Relaxed structures: ZnGeAs2

The amount of Cu in ZnGeAs2 was varied, by putting it in place of one Zn atom in cells of 32 and 16 atoms. In each cell the atoms and the lattice relaxed.

ZnGeAs2 (I-42d), relaxed in PBE+D3(BJ) (CP2K):
{"group": "I-42d", "cell": {"a": 5.701, "c": 11.258}, "sites": [["As", "8d", 0.2495, 0.75, 0.125], ["Ge", "4b", 0, 0, 0.5], ["Zn", "4a", 0, 0, 0]]}

Cu substituting for Zn in ZnGeAs2 (I-42d), 12.5% Cu, relaxed in r2SCAN (VASP):
{"group": "I-4", "cell": {"a": 7.981, "c": 22.481}, "sites": [["As", "8g", 0.0001, 0.7496, 0.6871], ["As", "8g", 0.0002, 0.2497, 0.1873], ["As", "8g", 0.0009, 0.7577, 0.9395], ["As", "8g", 0.0013, 0.2507, 0.4376], ["Cu", "2a", 0, 0, 0], ["Ge", "4e", 0, 0, 0.2503], ["Ge", "4f", 0, 0.5, 0.5005], ["Ge", "8g", 0.2468, 0.2494, 0.8756], ["Zn", "2b", 0, 0, 0.5], ["Zn", "2c", 0, 0.5, 0.25], ["Zn", "2d", 0, 0.5, 0.75], ["Zn", "8g", 0.2486, 0.75, 0.8758]]}

Cu substituting for Zn in ZnGeAs2 (I-42d), 12.5% Cu, relaxed in PBE (VASP):
{"group": "I-4", "cell": {"a": 8.091, "c": 22.794}, "sites": [["As", "8g", 0.0003, 0.2508, 0.6872], ["As", "8g", 0.0006, 0.2501, 0.1873], ["As", "8g", 0.001, 0.2504, 0.4375], ["As", "8g", 0.0012, 0.7583, 0.9397], ["Cu", "2a", 0, 0, 0], ["Ge", "4e", 0, 0, 0.2502], ["Ge", "4f", 0, 0.5, 0.5005], ["Ge", "8g", 0.2467, 0.2494, 0.8756], ["Zn", "2b", 0, 0, 0.5], ["Zn", "2c", 0, 0.5, 0.25], ["Zn", "2d", 0, 0.5, 0.75], ["Zn", "8g", 0.2484, 0.7498, 0.8759]]}

Cu substituting for Zn in ZnGeAs2 (I-42d), 12.5% Cu, relaxed in PBE+D3(BJ) (CP2K):
{"group": "I-4", "cell": {"a": 8.017, "c": 22.588}, "sites": [["As", "8g", 0.0005, 0.2509, 0.6873], ["As", "8g", 0.0006, 0.2501, 0.4376], ["As", "8g", 0.0007, 0.2505, 0.1872], ["As", "8g", 0.002, 0.7581, 0.9394], ["Cu", "2a", 0, 0, 0], ["Ge", "4e", 0, 0, 0.2501], ["Ge", "4f", 0, 0.5, 0.5007], ["Ge", "8g", 0.2467, 0.2497, 0.8756], ["Zn", "2b", 0, 0, 0.5], ["Zn", "2c", 0, 0.5, 0.25], ["Zn", "2d", 0, 0.5, 0.75], ["Zn", "8g", 0.249, 0.7497, 0.8757]]}

Cu substituting for Zn in ZnGeAs2 (I-42d), 25% Cu, relaxed in r2SCAN (VASP) (doubtful):
16
Lattice="2.8204 2.8316 -5.5922 2.8204 2.8316 5.5922 5.6081 -5.6305 0" pbc="T T T"
Ge 5.624 0.016 -5.59
As 7.088 -1.423 -4.228
As 4.161 1.455 -4.228
Ge 5.653 -2.81 -2.807
Zn 2.796 0.021 -2.793
Ge 5.596 2.843 -2.807
As 4.22 -1.4 -1.403
As 7.029 1.433 -1.403
As 6.973 -4.253 -1.345
As 4.276 4.286 -1.345
Zn 5.624 0.016 0.001
Ge 2.82 2.832 -0.026
As 7.038 -1.392 1.405
As 4.21 1.424 1.405
Zn 5.633 -2.82 2.799
Cu 2.82 2.832 5.59

Cu substituting for Zn in ZnGeAs2 (I-42d), 25% Cu, relaxed in PBE (VASP):
16
Lattice="2.8584 2.8701 -5.674 2.8584 2.8701 5.674 5.6832 -5.7067 0" pbc="T T T"
Ge 5.7 0.017 -5.672
As 7.188 -1.443 -4.291
As 4.212 1.477 -4.291
Ge 5.731 -2.852 -2.849
Zn 2.838 0.019 -2.834
Zn 8.562 0.014 -2.834
Ge 5.669 2.885 -2.849
As 4.28 -1.418 -1.423
As 10.018 -1.353 -1.363
As 1.382 1.387 -1.363
As 7.12 1.452 -1.423
Cu 0 0 0
Zn 5.7 0.017 0
Ge 2.858 2.87 -0.028
As 7.128 -1.412 1.426
As 4.271 1.445 1.426

Cu substituting for Zn in ZnGeAs2 (I-42d), 25% Cu, relaxed in LDA (GPAW):
16
Lattice="2.779 2.7927 -5.5518 2.779 2.7927 5.5518 5.5197 -5.5472 0" pbc="T T T"
Ge 5.539 0.019 -5.546
As 7.005 -1.396 -4.194
As 4.073 1.434 -4.194
Ge 5.569 -2.767 -2.789
Ge 5.508 2.805 -2.789
As 4.157 -1.359 -1.39
As 6.921 1.398 -1.39
As 9.733 -1.291 -1.338
As 1.345 1.329 -1.338
Zn 5.539 0.019 0
Ge 2.779 2.793 -0.033
As 6.909 -1.369 1.395
As 4.169 1.407 1.395
Zn 5.541 -2.771 2.779
Zn 5.537 2.809 2.779
Cu 2.779 2.793 5.549

Cu substituting for Zn in ZnGeAs2 (I-42d), 25% Cu, relaxed in PBE+D3(BJ) (CP2K):
16
Lattice="2.829 2.8461 -5.641 2.829 2.8461 5.641 5.6113 -5.6456 0" pbc="T T T"
Ge 5.635 0.023 -5.635
Cu 2.829 2.846 -5.638
As 7.118 -1.402 -4.251
As 4.151 1.449 -4.251
Ge 5.665 -2.801 -2.837
Ge 5.605 2.847 -2.837
As 6.97 -4.265 -1.358
As 4.219 -1.393 -1.414
As 7.05 1.439 -1.414
As 4.299 4.312 -1.358
Zn 5.635 0.023 -0.01
Ge 2.829 2.846 -0.037
As 7.052 -1.378 1.411
As 4.218 1.424 1.411
Zn 5.666 -2.807 2.826
Zn 5.604 2.853 2.826
